Relaxed structures: PdAu2Sn4

A uniaxial stress strained PdAu2Sn4 along [0001]. Positive strain is tensile. Indices refer to the conventional cell of the ordered crystal (R-3m). The atoms and the rest of the lattice relaxed, so that the only stress is the imposed one.

PdAu2Sn4 (R-3m), relaxed in HISS+SOC (our DFT code):
{"group": "R-3m", "cell": {"a": 4.416, "c": 28.015}, "sites": [["Au", "6c", 0, 0, 0.0979], ["Pd", "3a", 0, 0, 0], ["Sn", "6c", 0, 0, 0.2008], ["Sn", "6c", 0, 0, 0.375]]}

PdAu2Sn4 (R-3m), relaxed in optB88-vdW (CP2K):
{"group": "R-3m", "cell": {"a": 4.558, "c": 28.954}, "sites": [["Au", "6c", 0, 0, 0.0967], ["Pd", "3a", 0, 0, 0], ["Sn", "6c", 0, 0, 0.2015], ["Sn", "6c", 0, 0, 0.3742]]}

PdAu2Sn4 (R-3m), +1% uniaxial strain along [0001], relaxed in r2SCAN (our DFT code):
{"group": "R-3m", "cell": {"a": 4.42, "c": 28.635}, "sites": [["Au", "6c", 0, 0, 0.0969], ["Pd", "3a", 0, 0, 0], ["Sn", "6c", 0, 0, 0.2004], ["Sn", "6c", 0, 0, 0.3742]]}

PdAu2Sn4 (R-3m), +1% uniaxial strain along [0001], relaxed in PBEsol (our DFT code):
{"group": "R-3m", "cell": {"a": 4.402, "c": 28.33}, "sites": [["Au", "6c", 0, 0, 0.0968], ["Pd", "3a", 0, 0, 0], ["Sn", "6c", 0, 0, 0.2008], ["Sn", "6c", 0, 0, 0.3743]]}

PdAu2Sn4 (R-3m), +1% uniaxial strain along [0001], relaxed in r2SCAN+SOC (our DFT code):
{"group": "R-3m", "cell": {"a": 4.422, "c": 28.42}, "sites": [["Au", "6c", 0, 0, 0.0973], ["Pd", "3a", 0, 0, 0], ["Sn", "6c", 0, 0, 0.2008], ["Sn", "6c", 0, 0, 0.3748]]}

PdAu2Sn4 (R-3m), +1% uniaxial strain along [0001], relaxed in HISS+SOC (our DFT code):
{"group": "R-3m", "cell": {"a": 4.401, "c": 28.295}, "sites": [["Au", "6c", 0, 0, 0.0975], ["Pd", "3a", 0, 0, 0], ["Sn", "6c", 0, 0, 0.2005], ["Sn", "6c", 0, 0, 0.3751]]}

PdAu2Sn4 (R-3m), +1% uniaxial strain along [0001], relaxed in optB88-vdW (CP2K):
{"group": "R-3m", "cell": {"a": 4.54, "c": 29.242}, "sites": [["Au", "6c", 0, 0, 0.0962], ["Pd", "3a", 0, 0, 0], ["Sn", "6c", 0, 0, 0.2012], ["Sn", "6c", 0, 0, 0.3743]]}

PdAu2Sn4 (R-3m), +2% uniaxial strain along [0001], relaxed in r2SCAN (our DFT code):
{"group": "R-3m", "cell": {"a": 4.405, "c": 28.918}, "sites": [["Au", "6c", 0, 0, 0.0964], ["Pd", "3a", 0, 0, 0], ["Sn", "6c", 0, 0, 0.2002], ["Sn", "6c", 0, 0, 0.3742]]}

PdAu2Sn4 (R-3m), +2% uniaxial strain along [0001], relaxed in PBEsol (our DFT code):
{"group": "R-3m", "cell": {"a": 4.386, "c": 28.611}, "sites": [["Au", "6c", 0, 0, 0.0964], ["Pd", "3a", 0, 0, 0], ["Sn", "6c", 0, 0, 0.2005], ["Sn", "6c", 0, 0, 0.3744]]}

PdAu2Sn4 (R-3m), +2% uniaxial strain along [0001], relaxed in r2SCAN+SOC (our DFT code):
{"group": "R-3m", "cell": {"a": 4.406, "c": 28.701}, "sites": [["Au", "6c", 0, 0, 0.0969], ["Pd", "3a", 0, 0, 0], ["Sn", "6c", 0, 0, 0.2006], ["Sn", "6c", 0, 0, 0.3749]]}

PdAu2Sn4 (R-3m), +2% uniaxial strain along [0001], relaxed in HISS+SOC (our DFT code):
{"group": "R-3m", "cell": {"a": 4.387, "c": 28.575}, "sites": [["Au", "6c", 0, 0, 0.0971], ["Pd", "3a", 0, 0, 0], ["Sn", "6c", 0, 0, 0.2003], ["Sn", "6c", 0, 0, 0.3751]]}

PdAu2Sn4 (R-3m), +2% uniaxial strain along [0001], relaxed in optB88-vdW (CP2K):
{"group": "R-3m", "cell": {"a": 4.522, "c": 29.532}, "sites": [["Au", "6c", 0, 0, 0.0956], ["Pd", "3a", 0, 0, 0], ["Sn", "6c", 0, 0, 0.2011], ["Sn", "6c", 0, 0, 0.3744]]}

PdAu2Sn4 (R-3m), +3% uniaxial strain along [0001], relaxed in r2SCAN (our DFT code):
{"group": "R-3m", "cell": {"a": 4.39, "c": 29.202}, "sites": [["Au", "6c", 0, 0, 0.0958], ["Pd", "3a", 0, 0, 0], ["Sn", "6c", 0, 0, 0.2], ["Sn", "6c", 0, 0, 0.3743]]}

PdAu2Sn4 (R-3m), +3% uniaxial strain along [0001], relaxed in PBEsol (our DFT code):
{"group": "R-3m", "cell": {"a": 4.37, "c": 28.891}, "sites": [["Au", "6c", 0, 0, 0.0958], ["Pd", "3a", 0, 0, 0], ["Sn", "6c", 0, 0, 0.2003], ["Sn", "6c", 0, 0, 0.3745]]}

PdAu2Sn4 (R-3m), +3% uniaxial strain along [0001], relaxed in r2SCAN+SOC (our DFT code):
{"group": "R-3m", "cell": {"a": 4.391, "c": 28.983}, "sites": [["Au", "6c", 0, 0, 0.0964], ["Pd", "3a", 0, 0, 0], ["Sn", "6c", 0, 0, 0.2004], ["Sn", "6c", 0, 0, 0.375]]}

PdAu2Sn4 (R-3m), +3% uniaxial strain along [0001], relaxed in HISS+SOC (our DFT code):
{"group": "R-3m", "cell": {"a": 4.374, "c": 28.855}, "sites": [["Au", "6c", 0, 0, 0.0967], ["Pd", "3a", 0, 0, 0], ["Sn", "6c", 0, 0, 0.2], ["Sn", "6c", 0, 0, 0.3751]]}

PdAu2Sn4 (R-3m), +3% uniaxial strain along [0001], relaxed in HSE06 (our DFT code):
{"group": "R-3m", "cell": {"a": 4.393, "c": 29.114}, "sites": [["Au", "6c", 0, 0, 0.0961], ["Pd", "3a", 0, 0, 0], ["Sn", "6c", 0, 0, 0.1999], ["Sn", "6c", 0, 0, 0.3742]]}

PdAu2Sn4 (R-3m), +3% uniaxial strain along [0001], relaxed in optB88-vdW (CP2K):
{"group": "R-3m", "cell": {"a": 4.505, "c": 29.821}, "sites": [["Au", "6c", 0, 0, 0.095], ["Pd", "3a", 0, 0, 0], ["Sn", "6c", 0, 0, 0.2009], ["Sn", "6c", 0, 0, 0.3745]]}

PdAu2Sn4 (R-3m), +3% uniaxial strain along [0001], other dimensions held, relaxed in r2SCAN (our DFT code):
{"group": "R-3m", "cell": {"a": 4.436, "c": 29.202}, "sites": [["Au", "6c", 0, 0, 0.0962], ["Pd", "3a", 0, 0, 0], ["Sn", "6c", 0, 0, 0.2004], ["Sn", "6c", 0, 0, 0.3739]]}

PdAu2Sn4 (R-3m), +3% uniaxial strain along [0001], other dimensions held, relaxed in PBEsol (our DFT code):
{"group": "R-3m", "cell": {"a": 4.419, "c": 28.891}, "sites": [["Au", "6c", 0, 0, 0.0962], ["Pd", "3a", 0, 0, 0], ["Sn", "6c", 0, 0, 0.2007], ["Sn", "6c", 0, 0, 0.3741]]}

PdAu2Sn4 (R-3m), +3% uniaxial strain along [0001], other dimensions held, relaxed in r2SCAN+SOC (our DFT code):
{"group": "R-3m", "cell": {"a": 4.438, "c": 28.983}, "sites": [["Au", "6c", 0, 0, 0.0967], ["Pd", "3a", 0, 0, 0], ["Sn", "6c", 0, 0, 0.2007], ["Sn", "6c", 0, 0, 0.3746]]}

PdAu2Sn4 (R-3m), +3% uniaxial strain along [0001], other dimensions held, relaxed in HISS+SOC (our DFT code):
{"group": "R-3m", "cell": {"a": 4.416, "c": 28.855}, "sites": [["Au", "6c", 0, 0, 0.097], ["Pd", "3a", 0, 0, 0], ["Sn", "6c", 0, 0, 0.2004], ["Sn", "6c", 0, 0, 0.3748]]}

PdAu2Sn4 (R-3m), +3% uniaxial strain along [0001], other dimensions held, relaxed in optB88-vdW (CP2K):
{"group": "R-3m", "cell": {"a": 4.558, "c": 29.821}, "sites": [["Au", "6c", 0, 0, 0.0953], ["Pd", "3a", 0, 0, 0], ["Sn", "6c", 0, 0, 0.2013], ["Sn", "6c", 0, 0, 0.374]]}
